Relaxed structures: La2RhSi3

In La2RhSi3, one Si atom in 12 was replaced by Al, Ga or Ge. All runs used one cell of 24 atoms, in which the atoms and the lattice relaxed.

La2RhSi3 (P6/mmm), relaxed in r2SCAN (our DFT code):
{"group": "P6/mmm", "cell": {"a": 8.293, "c": 4.371}, "sites": [["La", "1b", 0, 0, 0.5], ["La", "3g", 0, 0.5, 0.5], ["Rh", "2c", "1/3", "2/3", 0], ["Si", "6l", 0.1667, 0.3334, 0]]}

La2RhSi3 (P6/mmm), relaxed in PBEsol (our DFT code):
{"group": "P6/mmm", "cell": {"a": 8.245, "c": 4.27}, "sites": [["La", "1b", 0, 0, 0.5], ["La", "3g", 0, 0.5, 0.5], ["Rh", "2c", "1/3", "2/3", 0], ["Si", "6l", 0.1665, 0.3331, 0]]}

La2RhSi3 (P6/mmm), relaxed in N12 (VASP):
{"group": "P6/mmm", "cell": {"a": 8.209, "c": 4.179}, "sites": [["La", "1b", 0, 0, 0.5], ["La", "3g", 0, 0.5, 0.5], ["Rh", "2c", "1/3", "2/3", 0], ["Si", "6l", 0.1651, 0.3301, 0]]}

La2RhSi3 (P6/mmm), relaxed in HSE06 (our DFT code):
{"group": "P6/mmm", "cell": {"a": 8.275, "c": 4.334}, "sites": [["La", "1b", 0, 0, 0.5], ["La", "3g", 0, 0.5, 0.5], ["Rh", "2c", "1/3", "2/3", 0], ["Si", "6l", 0.1667, 0.3334, 0]]}

Al substituting for Si in La2RhSi3 (P6/mmm), 1 in 12, relaxed in r2SCAN (our DFT code):
24
Lattice="8.3552 0 0 -4.1776 7.2111 0 0 0 8.7193" pbc="T T T"
Si 2.11 1.181 0
Si 6.245 1.181 0
Al 0 2.427 0
Rh 4.178 2.404 0
Si 4.178 4.802 0
Rh 0 4.871 0
Si -2.093 6.001 0
Si 2.093 6.001 0
La 2.111 3.613 2.186
La 6.244 3.613 2.186
La 0 7.208 2.173
La 4.178 7.18 2.193
Si 2.087 1.204 4.36
Si 6.268 1.204 4.36
Si 0 2.404 4.36
Rh 4.178 2.4 4.36
Rh 0 4.806 4.36
Si 4.178 4.813 4.36
Si -2.08 6.013 4.36
Si 2.08 6.013 4.36
La 2.111 3.613 6.533
La 6.244 3.613 6.533
La 0 7.208 6.546
La 4.178 7.18 6.526

Al substituting for Si in La2RhSi3 (P6/mmm), 1 in 12, relaxed in PBEsol (our DFT code):
24
Lattice="8.3128 0 0 -4.1564 7.173 0 0 0 8.5014" pbc="T T T"
Si 2.099 1.174 0
Si 6.213 1.174 0
Al 0 2.411 0
Rh 4.156 2.395 0
Rh 0 4.849 0
Si 4.156 4.783 0
Si -2.088 5.972 0
Si 2.088 5.972 0
La 2.103 3.594 2.132
La 6.209 3.594 2.132
La 4.156 7.142 2.14
La 0 7.168 2.12
Si 2.073 1.195 4.251
Si 6.239 1.195 4.251
Si 0 2.388 4.251
Rh 4.156 2.387 4.251
Rh 0 4.78 4.251
Si 4.156 4.791 4.251
Si -2.072 5.981 4.251
Si 2.072 5.981 4.251
La 2.103 3.594 6.369
La 6.209 3.594 6.369
La 4.156 7.142 6.361
La 0 7.168 6.382

Al substituting for Si in La2RhSi3 (P6/mmm), 1 in 12, relaxed in N12 (VASP):
24
Lattice="8.2789 0 0 -4.1395 7.1452 0 0 0 8.3233" pbc="T T T"
Si 2.076 1.157 0
Si 6.203 1.157 0
Al 0 2.383 0
Rh 4.139 2.387 0
Rh 0 4.827 0
Si 4.139 4.786 0
Si -2.096 5.957 0
Si 2.096 5.957 0
La 2.101 3.584 2.092
La 6.178 3.584 2.092
La 0 7.14 2.079
La 4.139 7.113 2.094
Si 2.044 1.178 4.162
Si 6.235 1.178 4.162
Si 0 2.356 4.162
Rh 4.139 2.375 4.162
Rh 0 4.759 4.162
Si 4.139 4.796 4.162
Si -2.084 5.969 4.162
Si 2.084 5.969 4.162
La 2.101 3.584 6.231
La 6.178 3.584 6.231
La 0 7.14 6.244
La 4.139 7.113 6.229

Al substituting for Si in La2RhSi3 (P6/mmm), 1 in 12, relaxed in HSE06 (our DFT code):
24
Lattice="8.3412 0 0 -4.1706 7.1991 0 0 0 8.6391" pbc="T T T"
Si 2.106 1.179 0
Si 6.235 1.179 0
Al 0 2.424 0
Rh 4.171 2.4 0
Si 4.171 4.793 0
Rh 0 4.861 0
Si -2.088 5.988 0
Si 2.088 5.988 0
La 4.171 0.001 2.152
La 2.109 3.61 2.165
La 6.232 3.61 2.165
La 4.171 7.165 2.173
Si 2.083 1.202 4.32
Si 6.259 1.202 4.32
Si 0 2.399 4.32
Rh 4.171 2.395 4.32
Rh 0 4.796 4.32
Si 4.171 4.806 4.32
Si -2.075 6.003 4.32
Si 2.075 6.003 4.32
La 4.171 0.001 6.487
La 2.109 3.61 6.474
La 6.232 3.61 6.474
La 4.171 7.165 6.466

Ga substituting for Si in La2RhSi3 (P6/mmm), 1 in 12, relaxed in r2SCAN (our DFT code):
24
Lattice="8.336 0 0 -4.168 7.215 0 0 0 8.7069" pbc="T T T"
Si 2.103 1.188 0
Si 6.233 1.188 0
Ga 0 2.395 0
Rh 4.168 2.413 0
Si 4.168 4.811 0
Rh 0 4.888 0
Si -2.087 6.015 0
Si 2.087 6.015 0
La 2.09 3.612 2.171
La 6.246 3.612 2.171
La 0 7.213 2.168
La 4.168 7.187 2.191
Si 2.084 1.203 4.353
Si 6.252 1.203 4.353
Si 0 2.402 4.353
Rh 4.168 2.404 4.353
Rh 0 4.803 4.353
Si 4.168 4.808 4.353
Si -2.076 6.012 4.353
Si 2.076 6.012 4.353
La 2.09 3.612 6.536
La 6.246 3.612 6.536
La 0 7.213 6.538
La 4.168 7.187 6.516

Ga substituting for Si in La2RhSi3 (P6/mmm), 1 in 12, relaxed in PBEsol (our DFT code):
24
Lattice="8.2927 0 0 -4.1464 7.176 0 0 0 8.4928" pbc="T T T"
Si 2.091 1.18 0
Si 6.202 1.18 0
Ga 0 2.38 0
Rh 4.146 2.4 0
Si 4.146 4.789 0
Rh 0 4.86 0
Si -2.081 5.984 0
Si 2.081 5.984 0
La 2.081 3.593 2.118
La 6.212 3.593 2.118
La 4.146 7.148 2.139
La 0 7.173 2.116
Si 2.071 1.195 4.246
Si 6.222 1.195 4.246
Si 0 2.386 4.246
Rh 4.146 2.391 4.246
Rh 0 4.777 4.246
Si 4.146 4.786 4.246
Si -2.069 5.981 4.246
Si 2.069 5.981 4.246
La 2.081 3.593 6.374
La 6.212 3.593 6.374
La 4.146 7.148 6.354
La 0 7.173 6.377

Ga substituting for Si in La2RhSi3 (P6/mmm), 1 in 12, relaxed in N12 (VASP):
24
Lattice="8.2681 0 0 -4.1341 7.1514 0 0 0 8.31" pbc="T T T"
Si 2.077 1.159 0
Si 6.191 1.159 0
Ga 0 2.364 0
Rh 4.134 2.393 0
Rh 0 4.847 0
Si 4.134 4.793 0
Si -2.093 5.969 0
Si 2.093 5.969 0
La 2.084 3.584 2.079
La 6.184 3.584 2.079
La 0 7.147 2.076
La 4.134 7.12 2.09
Si 2.043 1.179 4.155
Si 6.225 1.179 4.155
Si 0 2.356 4.155
Rh 4.134 2.381 4.155
Rh 0 4.76 4.155
Si 4.134 4.794 4.155
Si -2.082 5.972 4.155
Si 2.082 5.972 4.155
La 2.084 3.584 6.231
La 6.184 3.584 6.231
La 0 7.147 6.234
La 4.134 7.12 6.22

Ga substituting for Si in La2RhSi3 (P6/mmm), 1 in 12, relaxed in HSE06 (our DFT code):
24
Lattice="8.3258 0 0 -4.1629 7.205 0 0 0 8.627" pbc="T T T"
Si 2.104 1.184 0
Si 6.222 1.184 0
Ga 0 2.393 0
Rh 4.163 2.409 0
Si 4.163 4.805 0
Rh 0 4.885 0
Si -2.084 6.004 0
Si 2.084 6.004 0
La 0 7.204 2.147
La 2.091 3.609 2.151
La 6.235 3.609 2.151
La 4.163 7.174 2.172
Si 2.082 1.203 4.313
Si 6.244 1.203 4.313
Si 0 2.399 4.313
Rh 4.163 2.401 4.313
Rh 0 4.796 4.313
Si 4.163 4.803 4.313
Si -2.072 6.004 4.313
Si 2.072 6.004 4.313
La 2.091 3.609 6.476
La 6.235 3.609 6.476
La 0 7.204 6.48
La 4.163 7.174 6.455

Ge substituting for Si in La2RhSi3 (P6/mmm), 1 in 12, relaxed in r2SCAN (our DFT code):
24
Lattice="8.3086 0 0 -4.1543 7.2039 0 0 0 8.7369" pbc="T T T"
Si 2.119 1.186 0
Si 6.189 1.186 0
Ge 0 2.396 0
Rh 4.154 2.423 0
Si 4.154 4.814 0
Rh 0 4.88 0
Si -2.082 6.008 0
Si 2.082 6.008 0
La 2.081 3.599 2.187
La 6.227 3.599 2.187
La 0 7.188 2.192
La 4.154 7.201 2.191
Si 2.077 1.197 4.368
Si 6.232 1.197 4.368
Si 0 2.397 4.368
Rh 4.154 2.401 4.368
Rh 0 4.795 4.368
Si 4.154 4.797 4.368
Si -2.078 5.999 4.368
Si 2.078 5.999 4.368
La 2.081 3.599 6.55
La 6.227 3.599 6.55
La 0 7.188 6.545
La 4.154 7.201 6.546

Ge substituting for Si in La2RhSi3 (P6/mmm), 1 in 12, relaxed in PBEsol (our DFT code):
24
Lattice="8.2628 0 0 -4.1314 7.1629 0 0 0 8.5334" pbc="T T T"
Si 2.103 1.178 0
Si 6.159 1.178 0
Ge 0 2.381 0
Rh 4.131 2.407 0
Rh 0 4.845 0
Si 4.131 4.786 0
Si -2.074 5.973 0
Si 2.074 5.973 0
La 2.07 3.58 2.137
La 6.193 3.58 2.137
La 0 7.149 2.14
La 4.131 7.159 2.139
Si 2.064 1.19 4.267
Si 6.199 1.19 4.267
Si 0 2.382 4.267
Rh 4.131 2.387 4.267
Rh 0 4.768 4.267
Si 4.131 4.773 4.267
Si -2.068 5.967 4.267
Si 2.068 5.967 4.267
La 2.07 3.58 6.397
La 6.193 3.58 6.397
La 0 7.149 6.393
La 4.131 7.159 6.394

Ge substituting for Si in La2RhSi3 (P6/mmm), 1 in 12, relaxed in N12 (VASP):
24
Lattice="8.2318 0 0 -4.1159 7.1347 0 0 0 8.3515" pbc="T T T"
Si 2.077 1.158 0
Si 6.155 1.158 0
Ge 0 2.358 0
Rh 4.116 2.391 0
Rh 0 4.821 0
Si 4.116 4.783 0
Si -2.083 5.956 0
Si 2.083 5.956 0
La 2.068 3.571 2.094
La 6.164 3.571 2.094
La 0 7.126 2.095
La 4.116 7.124 2.094
Si 2.036 1.176 4.176
Si 6.196 1.176 4.176
Si 0 2.352 4.176
Rh 4.116 2.377 4.176
Rh 0 4.75 4.176
Si 4.116 4.779 4.176
Si -2.077 5.956 4.176
Si 2.077 5.956 4.176
La 2.068 3.571 6.257
La 6.164 3.571 6.257
La 0 7.126 6.256
La 4.116 7.124 6.257

Ge substituting for Si in La2RhSi3 (P6/mmm), 1 in 12, relaxed in HSE06 (our DFT code):
24
Lattice="8.2921 0 0 -4.146 7.1891 0 0 0 8.664" pbc="T T T"
Si 2.116 1.184 0
Si 6.176 1.184 0
Ge 0 2.393 0
Rh 4.146 2.417 0
Si 4.146 4.804 0
Rh 0 4.87 0
Si -2.078 5.996 0
Si 2.078 5.996 0
La 2.078 3.592 2.17
La 6.214 3.592 2.17
La 0 7.172 2.173
La 4.146 7.186 2.172
Si 2.072 1.194 4.332
Si 6.22 1.194 4.332
Si 0 2.391 4.332
Rh 4.146 2.395 4.332
Rh 0 4.784 4.332
Si 4.146 4.787 4.332
Si -2.073 5.987 4.332
Si 2.073 5.987 4.332
La 2.078 3.592 6.494
La 6.214 3.592 6.494
La 0 7.172 6.491
La 4.146 7.186 6.492
